Relaxed structures: Pb2BiNbO6

In Pb2BiNbO6, every Bi atom was replaced by Sc or La. Each began in the structure of Pb2BiNbO6, and the atoms and the lattice relaxed within its symmetry.

Pb2BiNbO6 (Pmm2), unstable to distortion according to a learned potential, relaxed in LDA (VASP):
{"group": "Pmm2", "cell": {"a": 3.875, "b": 7.844, "c": 5.29}, "sites": [["Bi", "1d", 0.5, 0.5, 0.3671], ["Nb", "1c", 0.5, 0, 0.4107], ["O", "1a", 0, 0, 0.5014], ["O", "1b", 0, 0.5, 0.5641], ["O", "1c", 0.5, 0, 0.0734], ["O", "1d", 0.5, 0.5, 0.9443], ["O", "2h", 0.5, 0.23, 0.5445], ["Pb", "2g", 0, 0.2714, 0.8349]]}

Pb2ScNbO6 (Pmm2), unstable to distortion according to a learned potential, relaxed in LDA (VASP):
{"group": "Pmm2", "cell": {"a": 3.977, "b": 8.003, "c": 4.16}, "sites": [["Nb", "1c", 0.5, 0, 0.4291], ["O", "1a", 0, 0, 0.4977], ["O", "1b", 0, 0.5, 0.5084], ["O", "1c", 0.5, 0, 0.9888], ["O", "1d", 0.5, 0.5, 0.9629], ["O", "2h", 0.5, 0.2393, 0.5111], ["Pb", "2g", 0, 0.2768, 0.886], ["Sc", "1d", 0.5, 0.5, 0.4383]]}

Pb2LaNbO6 (Pmm2), unstable to distortion according to a learned potential, relaxed in LDA (VASP):
{"group": "Pmm2", "cell": {"a": 3.932, "b": 7.875, "c": 5.312}, "sites": [["La", "1d", 0.5, 0.5, 0.3593], ["Nb", "1c", 0.5, 0, 0.4177], ["O", "1a", 0, 0, 0.4999], ["O", "1b", 0, 0.5, 0.5591], ["O", "1c", 0.5, 0, 0.0823], ["O", "1d", 0.5, 0.5, 0.9414], ["O", "2h", 0.5, 0.2272, 0.5542], ["Pb", "2g", 0, 0.2729, 0.8259]]}
